Relaxed structures: TiPt4Se10

One point defect at a time was put into TiPt4Se10: Pt vacancy (site 1 of 2); Se-on-Pt antisite (site 2 of 2); Pt interstitial. The perfect cell has 45 atoms. Its lattice was held, and the atoms relaxed.

TiPt4Se10 (P-3m1), relaxed in r2SCAN+D3(BJ):
{"group": "P-3m1", "cell": {"a": 3.695, "c": 27.201}, "sites": [["Pt", "2c", 0, 0, 0.2061], ["Pt", "2c", 0, 0, 0.4018], ["Se", "2d", "1/3", "2/3", 0.1577], ["Se", "2d", "1/3", "2/3", 0.3535], ["Se", "2d", "1/3", "2/3", 0.5499], ["Se", "2d", "1/3", "2/3", 0.7458], ["Se", "2d", "1/3", "2/3", 0.9464], ["Ti", "1a", 0, 0, 0]]}

TiPt4Se10 (P-3m1), relaxed in rVV10:
{"group": "P-3m1", "cell": {"a": 3.782, "c": 26.897}, "sites": [["Pt", "2c", 0, 0, 0.2062], ["Pt", "2c", 0, 0, 0.4019], ["Se", "2d", "1/3", "2/3", 0.0547], ["Se", "2d", "1/3", "2/3", 0.2558], ["Se", "2d", "1/3", "2/3", 0.4517], ["Se", "2d", "1/3", "2/3", 0.6479], ["Se", "2d", "1/3", "2/3", 0.8437], ["Ti", "1a", 0, 0, 0]]}

A neutral Pt vacancy (site 1 of 2) in TiPt4Se10 (P-3m1), 45-atom cell, relaxed in r2SCAN+D3(BJ):
44
Lattice="0 6.4008 0 -5.5432 -3.2004 0 0 0 27.2007" pbc="T T T"
Se -1.852 -1.064 1.339
Se -3.7 2.137 1.338
Se -0.005 2.137 1.339
Se -3.699 -2.131 4.438
Se -1.851 1.07 4.438
Se -0.003 4.27 4.438
Pt -3.699 0.003 5.763
Pt -0.004 0.003 5.761
Pt -1.851 3.203 5.763
Se -1.85 -1.064 7.078
Se -3.699 2.136 7.078
Se -0.003 2.135 7.078
Se -5.53 1.061 9.935
Se -1.834 1.06 9.935
Se -3.683 4.26 9.935
Pt -5.53 3.193 11.249
Pt -3.682 -0.007 11.254
Pt -1.834 3.193 11.254
Se -5.53 -1.061 12.578
Se -3.67 2.12 12.579
Se -1.846 5.32 12.578
Se -5.536 1.02 14.914
Se -1.879 1.086 14.912
Se -3.651 4.285 14.914
Pt -3.688 -0.003 16.234
Pt -1.84 3.196 16.234
Se -5.536 -1.025 17.553
Se -3.648 2.107 17.554
Se -1.879 5.308 17.553
Se -5.542 1.055 19.906
Se -1.857 1.073 19.905
Se -3.684 4.273 19.906
Pt -3.694 0 21.223
Pt -5.542 3.2 21.228
Pt -1.846 3.2 21.223
Se -5.542 -1.067 22.547
Se -3.694 2.133 22.548
Se -1.846 5.334 22.547
Se -3.699 -2.131 25.614
Se -1.85 1.069 25.614
Se -0.003 4.27 25.614
Ti -3.7 0.003 27.078
Ti -0.005 0.003 27.078
Ti -1.852 3.204 27.078

A neutral Pt vacancy (site 1 of 2) in TiPt4Se10 (P-3m1), 45-atom cell, relaxed in rVV10:
44
Lattice="0 6.5506 0 -5.673 -3.2753 0 0 0 26.8967" pbc="T T T"
Se -5.663 -1.097 1.413
Se -3.772 2.179 1.413
Se -1.881 5.454 1.413
Se -3.786 -2.181 4.283
Se -1.893 1.094 4.283
Se -0.003 4.37 4.283
Pt -3.785 0.003 5.631
Pt -0.003 0.003 5.629
Pt -1.894 3.278 5.631
Se -1.894 -1.089 6.97
Se -3.785 2.186 6.97
Se -0.003 2.186 6.97
Se -3.788 -2.18 9.632
Se -1.895 1.095 9.632
Se -0.005 4.372 9.632
Pt -3.787 0.004 10.971
Pt -0.005 0.004 10.969
Pt -1.896 3.279 10.971
Se -1.911 -1.097 12.332
Se -3.773 2.179 12.332
Se -0.005 2.204 12.332
Se -5.672 1.049 14.707
Se -1.927 1.114 14.707
Se -3.744 4.388 14.707
Pt -3.781 0 16.055
Pt -1.89 3.275 16.055
Se -5.671 -1.047 17.401
Se -3.742 2.161 17.402
Se -1.928 5.436 17.401
Se -5.663 1.072 19.796
Se -1.894 1.094 19.796
Se -3.759 4.37 19.796
Pt -3.772 -0.005 21.146
Pt -1.881 3.27 21.146
Pt -5.663 3.27 21.151
Se -5.663 -1.097 22.489
Se -3.773 2.179 22.489
Se -1.881 5.454 22.489
Se -5.663 1.087 25.361
Se -1.88 1.086 25.361
Se -3.772 4.362 25.361
Ti -3.768 -0.007 26.836
Ti -5.659 3.268 26.834
Ti -1.877 3.268 26.836

A neutral Se-on-Pt antisite (site 2 of 2) in TiPt4Se10 (P-3m1), 45-atom cell, relaxed in r2SCAN+D3(BJ):
{"group": "P31m", "cell": {"a": 6.401, "c": 27.201}, "sites": [["Pt", "1a", 0, 0, 0.208], ["Pt", "1a", 0, 0, 0.4013], ["Pt", "1a", 0, 0, 0.5944], ["Pt", "2b", "1/3", "2/3", 0.208], ["Pt", "2b", "1/3", "2/3", 0.4013], ["Pt", "2b", "1/3", "2/3", 0.5948], ["Pt", "2b", "1/3", "2/3", 0.7929], ["Se", "1a", 0, 0, 0.7938], ["Se", "3c", 0, 0.3328, 0.6431], ["Se", "3c", 0, 0.3331, 0.0565], ["Se", "3c", 0, 0.3333, 0.4495], ["Se", "3c", 0, 0.3334, 0.256], ["Se", "3c", 0, 0.3494, 0.8448], ["Se", "3c", 0, 0.6525, 0.7414], ["Se", "3c", 0, 0.6664, 0.5466], ["Se", "3c", 0, 0.6666, 0.9494], ["Se", "3c", 0, 0.6666, 0.353], ["Se", "3c", 0, 0.6667, 0.1596], ["Ti", "1a", 0, 0, 0.0026], ["Ti", "2b", "1/3", "2/3", 0.0032]]}

A neutral Se-on-Pt antisite (site 2 of 2) in TiPt4Se10 (P-3m1), 45-atom cell, relaxed in rVV10:
{"group": "P31m", "cell": {"a": 6.551, "c": 26.897}, "sites": [["Pt", "1a", 0, 0, 0.2076], ["Pt", "1a", 0, 0, 0.4014], ["Pt", "1a", 0, 0, 0.5949], ["Pt", "2b", "1/3", "2/3", 0.2076], ["Pt", "2b", "1/3", "2/3", 0.4014], ["Pt", "2b", "1/3", "2/3", 0.5952], ["Pt", "2b", "1/3", "2/3", 0.7929], ["Se", "1a", 0, 0, 0.794], ["Se", "3c", 0, 0.3328, 0.0573], ["Se", "3c", 0, 0.3331, 0.6452], ["Se", "3c", 0, 0.3334, 0.2571], ["Se", "3c", 0, 0.3334, 0.4511], ["Se", "3c", 0, 0.35, 0.8463], ["Se", "3c", 0, 0.6516, 0.7398], ["Se", "3c", 0, 0.6663, 0.9481], ["Se", "3c", 0, 0.6666, 0.5456], ["Se", "3c", 0, 0.6666, 0.1578], ["Se", "3c", 0, 0.6667, 0.3517], ["Ti", "1a", 0, 0, 0.002], ["Ti", "2b", "1/3", "2/3", 0.0031]]}

A neutral Pt interstitial in TiPt4Se10 (P-3m1), 45-atom cell, relaxed in r2SCAN+D3(BJ):
{"group": "P31m", "cell": {"a": 6.401, "c": 27.201}, "sites": [["Pt", "1a", 0, 0, 0.9285], ["Pt", "3c", 0, 0.6648, 0.7879], ["Pt", "3c", 0, 0.6666, 0.594], ["Pt", "3c", 0, 0.6666, 0.4002], ["Pt", "3c", 0, 0.6667, 0.2071], ["Se", "1a", 0, 0, 0.0575], ["Se", "1a", 0, 0, 0.2551], ["Se", "1a", 0, 0, 0.4485], ["Se", "1a", 0, 0, 0.6424], ["Se", "1a", 0, 0, 0.8355], ["Se", "2b", "1/3", "2/3", 0.0551], ["Se", "2b", "1/3", "2/3", 0.2551], ["Se", "2b", "1/3", "2/3", 0.4485], ["Se", "2b", "1/3", "2/3", 0.6423], ["Se", "2b", "1/3", "2/3", 0.8366], ["Se", "3c", 0, 0.3328, 0.7397], ["Se", "3c", 0, 0.3333, 0.5458], ["Se", "3c", 0, 0.3333, 0.352], ["Se", "3c", 0, 0.3335, 0.1587], ["Se", "3c", 0, 0.3688, 0.9461], ["Ti", "3c", 0, 0.6746, 0.0022]]}

A neutral Pt interstitial in TiPt4Se10 (P-3m1), 45-atom cell, relaxed in rVV10:
{"group": "P31m", "cell": {"a": 6.551, "c": 26.897}, "sites": [["Pt", "1a", 0, 0, 0.933], ["Pt", "3c", 0, 0.6644, 0.7866], ["Pt", "3c", 0, 0.6664, 0.5934], ["Pt", "3c", 0, 0.6666, 0.4004], ["Pt", "3c", 0, 0.6667, 0.2077], ["Se", "1a", 0, 0, 0.0599], ["Se", "1a", 0, 0, 0.2572], ["Se", "1a", 0, 0, 0.4501], ["Se", "1a", 0, 0, 0.6432], ["Se", "1a", 0, 0, 0.8354], ["Se", "2b", "1/3", "2/3", 0.0572], ["Se", "2b", "1/3", "2/3", 0.257], ["Se", "2b", "1/3", "2/3", 0.45], ["Se", "2b", "1/3", "2/3", 0.6431], ["Se", "2b", "1/3", "2/3", 0.8369], ["Se", "3c", 0, 0.3324, 0.737], ["Se", "3c", 0, 0.3331, 0.5437], ["Se", "3c", 0, 0.3333, 0.3507], ["Se", "3c", 0, 0.3336, 0.1579], ["Se", "3c", 0, 0.3736, 0.9446], ["Ti", "3c", 0, 0.6708, 0.0035]]}
